Relaxed structures: GaAl4P5

In GaAl4P5, every P atom was replaced by As or Sb. Each began in the structure of GaAl4P5, and the atoms and the lattice relaxed within its symmetry.

GaAl4As5 (I-4), held on the lattice of GaAl4P5, relaxed in PBE (VASP):
{"group": "I-4", "cell": {"a": 8.706, "c": 5.506}, "sites": [["Al", "8g", 0.0999, 0.7, 0.4998], ["As", "2c", 0, 0.5, 0.25], ["As", "8g", 0.1003, 0.2005, 0.7496], ["Ga", "2a", 0, 0, 0]]}
